Relaxed structures: Ni6In2C

One point defect at a time was put into Ni6In2C: Ni vacancy (12-fold site); Ni vacancy (13-fold site); N interstitial. The perfect cell has 36 atoms. Its lattice was held, and the atoms relaxed.

Ni6In2C (P4/mmm), relaxed in r2SCAN+rVV10:
{"group": "P4/mmm", "cell": {"a": 3.799, "c": 7.35}, "sites": [["C", "1a", 0, 0, 0], ["In", "2h", 0.5, 0.5, 0.2605], ["Ni", "2e", 0, 0.5, 0.5], ["Ni", "2f", 0, 0.5, 0], ["Ni", "2g", 0, 0, 0.2553]]}

A neutral Ni vacancy (12-fold site) in Ni6In2C (P4/mmm), 36-atom cell, relaxed in r2SCAN:
{"group": "Immm", "cell": {"a": 7.623, "b": 7.623, "c": 14.771}, "sites": [["C", "8l", 0, 0.2485, 0.2521], ["In", "8m", 0.2341, 0.5, 0.1111], ["In", "8m", 0.2498, 0.5, 0.3771], ["Ni", "2a", 0, 0, 0], ["Ni", "2b", 0, 0.5, 0.5], ["Ni", "2c", 0, 0, 0.5], ["Ni", "4i", 0, 0, 0.2619], ["Ni", "4j", 0, 0.5, 0.2451], ["Ni", "8k", 0.25, 0.25, 0.25], ["Ni", "8l", 0, 0.2413, 0.1255], ["Ni", "8l", 0, 0.2499, 0.3789], ["Ni", "8n", 0.2439, 0.2604, 0.5]]}

A neutral Ni vacancy (12-fold site) in Ni6In2C (P4/mmm), 36-atom cell, relaxed in PBEsol:
{"group": "Immm", "cell": {"a": 7.59, "b": 7.59, "c": 14.725}, "sites": [["C", "8l", 0, 0.2486, 0.2518], ["In", "8m", 0.2343, 0.5, 0.1112], ["In", "8m", 0.2495, 0.5, 0.3767], ["Ni", "2a", 0, 0, 0], ["Ni", "2b", 0, 0.5, 0.5], ["Ni", "2c", 0, 0, 0.5], ["Ni", "4i", 0, 0, 0.2613], ["Ni", "4j", 0, 0.5, 0.2451], ["Ni", "8k", 0.25, 0.25, 0.25], ["Ni", "8l", 0, 0.2413, 0.125], ["Ni", "8l", 0, 0.2496, 0.3789], ["Ni", "8n", 0.2443, 0.2607, 0.5]]}

A neutral Ni vacancy (12-fold site) in Ni6In2C (P4/mmm), 36-atom cell, relaxed in r2SCAN+rVV10:
{"group": "Immm", "cell": {"a": 7.599, "b": 7.599, "c": 14.7}, "sites": [["C", "8l", 0, 0.2485, 0.252], ["In", "8m", 0.234, 0.5, 0.1111], ["In", "8m", 0.2497, 0.5, 0.3768], ["Ni", "2a", 0, 0, 0], ["Ni", "2b", 0, 0.5, 0.5], ["Ni", "2c", 0, 0, 0.5], ["Ni", "4i", 0, 0, 0.262], ["Ni", "4j", 0, 0.5, 0.2452], ["Ni", "8k", 0.25, 0.25, 0.25], ["Ni", "8l", 0, 0.2414, 0.1248], ["Ni", "8l", 0, 0.2498, 0.3794], ["Ni", "8n", 0.2445, 0.2605, 0.5]]}

A neutral Ni vacancy (13-fold site) in Ni6In2C (P4/mmm), 36-atom cell, relaxed in r2SCAN:
{"group": "I4mm", "cell": {"a": 7.623, "c": 14.771}, "sites": [["C", "2a", 0, 0, 0.0058], ["C", "2a", 0, 0, 0.4972], ["C", "4b", 0, 0.5, 0.5], ["In", "8c", 0.2388, 0.2388, 0.8696], ["In", "8c", 0.2499, 0.2499, 0.1304], ["Ni", "2a", 0, 0, 0.1329], ["Ni", "2a", 0, 0, 0.3713], ["Ni", "2a", 0, 0, 0.6249], ["Ni", "4b", 0, 0.5, 0.1258], ["Ni", "4b", 0, 0.5, 0.3734], ["Ni", "8d", 0, 0.2468, 0.0024], ["Ni", "8d", 0, 0.2496, 0.2525], ["Ni", "8d", 0, 0.2501, 0.4975], ["Ni", "8d", 0, 0.2595, 0.7467]]}

A neutral Ni vacancy (13-fold site) in Ni6In2C (P4/mmm), 36-atom cell, relaxed in PBEsol:
{"group": "I4mm", "cell": {"a": 7.59, "c": 14.725}, "sites": [["C", "2a", 0, 0, 0.0045], ["C", "2a", 0, 0, 0.4974], ["C", "4b", 0, 0.5, 0.4999], ["In", "8c", 0.2388, 0.2388, 0.8699], ["In", "8c", 0.2498, 0.2498, 0.1302], ["Ni", "2a", 0, 0, 0.1322], ["Ni", "2a", 0, 0, 0.3713], ["Ni", "2a", 0, 0, 0.6252], ["Ni", "4b", 0, 0.5, 0.1262], ["Ni", "4b", 0, 0.5, 0.3731], ["Ni", "8d", 0, 0.2472, 0.0026], ["Ni", "8d", 0, 0.2495, 0.2525], ["Ni", "8d", 0, 0.2501, 0.4975], ["Ni", "8d", 0, 0.2579, 0.7468]]}

A neutral Ni vacancy (13-fold site) in Ni6In2C (P4/mmm), 36-atom cell, relaxed in r2SCAN+rVV10:
{"group": "I4mm", "cell": {"a": 7.599, "c": 14.7}, "sites": [["C", "2a", 0, 0, 0.0052], ["C", "2a", 0, 0, 0.4971], ["C", "4b", 0, 0.5, 0], ["In", "8c", 0.2388, 0.2388, 0.8698], ["In", "8c", 0.2499, 0.2499, 0.1302], ["Ni", "2a", 0, 0, 0.133], ["Ni", "2a", 0, 0, 0.3708], ["Ni", "2a", 0, 0, 0.6253], ["Ni", "4b", 0, 0.5, 0.1265], ["Ni", "4b", 0, 0.5, 0.3729], ["Ni", "8d", 0, 0.247, 0.0025], ["Ni", "8d", 0, 0.2498, 0.2525], ["Ni", "8d", 0, 0.2501, 0.4974], ["Ni", "8d", 0, 0.2578, 0.7469]]}

A neutral N interstitial in Ni6In2C (P4/mmm), 36-atom cell, relaxed in r2SCAN (doubtful: the cell's symmetry or starting geometry may have kept it from a lower structure):
37
Lattice="7.6225 0 0 0 -7.6225 0 3.8112 3.8112 -7.3853" pbc="T T T"
N 4.263 -0.437 -6.342
Ni 3.83 -3.843 -5.586
Ni 7.665 -3.839 -5.563
Ni 7.669 -0.005 -5.586
In 9.547 -1.878 -5.479
In 9.617 1.831 -5.513
In 5.704 1.902 -5.479
In 5.803 -1.978 -5.439
Ni 3.884 -0.058 -4.577
Ni 7.664 -5.64 -3.746
Ni 3.813 -5.466 -3.692
Ni 5.802 -3.838 -3.696
Ni 9.466 -3.839 -3.746
Ni 3.792 -2.266 -3.716
Ni 7.664 -1.976 -3.696
Ni 6.092 0.034 -3.716
Ni 9.292 0.013 -3.692
In 5.661 -1.835 -2.054
In 5.723 -5.73 -1.97
In 1.934 -1.897 -1.97
Ni 3.783 0.043 -1.997
In 1.91 -5.707 -1.927
Ni 3.776 -3.837 -1.894
Ni 7.655 -3.829 -1.898
Ni 7.663 0.05 -1.894
Ni 5.661 -3.685 -0.248
Ni 7.511 -1.835 -0.248
Ni 7.563 -5.805 -0.053
Ni 2.009 -3.738 -0.053
C 3.821 0.005 -0.071
Ni 3.865 -5.731 -0.009
C 3.836 -3.807 -0.047
C 7.536 -3.71 -0.009
Ni 3.831 -1.874 -0.03
Ni 1.934 -0.04 -0.009
Ni 5.7 -0.006 -0.03
C 7.633 -0.01 -0.047

A neutral N interstitial in Ni6In2C (P4/mmm), 36-atom cell, relaxed in PBEsol (doubtful: the cell's symmetry or starting geometry may have kept it from a lower structure):
37
Lattice="7.5905 0 0 0 -7.5905 0 3.7952 3.7952 -7.3623" pbc="T T T"
N 4.243 -0.433 -6.305
Ni 3.814 -3.823 -5.565
Ni 7.634 -3.824 -5.551
Ni 7.633 -0.004 -5.565
In 9.512 -1.861 -5.467
In 9.586 1.814 -5.503
In 5.671 1.888 -5.467
In 5.777 -1.967 -5.43
Ni 3.86 -0.05 -4.558
Ni 7.632 -5.616 -3.741
Ni 3.794 -5.436 -3.675
Ni 5.78 -3.822 -3.69
Ni 9.426 -3.822 -3.741
Ni 3.779 -2.256 -3.701
Ni 7.632 -1.97 -3.69
Ni 6.066 0.03 -3.701
Ni 9.245 0.015 -3.675
In 5.698 -5.708 -1.964
In 1.927 -1.889 -1.964
In 5.642 -1.832 -2.04
Ni 3.77 0.039 -1.991
In 1.901 -5.681 -1.918
Ni 3.76 -3.819 -1.885
Ni 7.622 -3.813 -1.899
Ni 7.628 0.049 -1.885
Ni 5.64 -3.684 -0.246
Ni 7.494 -1.83 -0.246
Ni 7.53 -5.769 -0.056
Ni 1.989 -3.721 -0.056
C 3.805 0.004 -0.074
Ni 3.849 -5.705 -0.013
C 3.816 -3.791 -0.043
C 7.507 -3.697 -0.011
Ni 3.817 -1.871 -0.026
Ni 1.924 -0.039 -0.013
Ni 5.681 -0.007 -0.026
C 7.601 -0.006 -0.043

A neutral N interstitial in Ni6In2C (P4/mmm), 36-atom cell, relaxed in r2SCAN+rVV10 (doubtful: the cell's symmetry or starting geometry may have kept it from a lower structure):
37
Lattice="7.5989 0 0 0 -7.5989 0 3.7994 3.7994 -7.3498" pbc="T T T"
N 4.255 -0.441 -6.308
Ni 3.818 -3.827 -5.55
Ni 7.641 -0.004 -5.55
Ni 7.641 -3.827 -5.53
In 9.518 -1.869 -5.458
In 9.589 1.824 -5.49
In 5.683 1.895 -5.458
In 5.785 -1.971 -5.416
Ni 3.866 -0.052 -4.557
Ni 7.639 -5.626 -3.73
Ni 3.801 -5.452 -3.672
Ni 5.781 -3.826 -3.68
Ni 9.44 -3.825 -3.73
Ni 3.781 -2.245 -3.694
Ni 7.64 -1.967 -3.68
Ni 6.059 0.033 -3.694
Ni 9.266 0.013 -3.672
In 5.704 -5.713 -1.958
In 1.928 -1.89 -1.958
In 5.647 -1.833 -2.037
Ni 3.774 0.04 -1.997
In 1.904 -5.689 -1.916
Ni 3.767 -3.823 -1.891
Ni 7.631 -3.817 -1.899
Ni 7.637 0.047 -1.891
Ni 5.646 -3.682 -0.244
Ni 7.496 -1.832 -0.244
Ni 7.537 -5.786 -0.058
Ni 2.001 -3.723 -0.058
C 3.809 0.005 -0.071
Ni 3.849 -5.713 -0.01
C 3.824 -3.796 -0.045
C 7.516 -3.702 -0.011
Ni 3.822 -1.87 -0.026
Ni 1.928 -0.035 -0.01
Ni 5.684 -0.008 -0.026
C 7.61 -0.01 -0.045
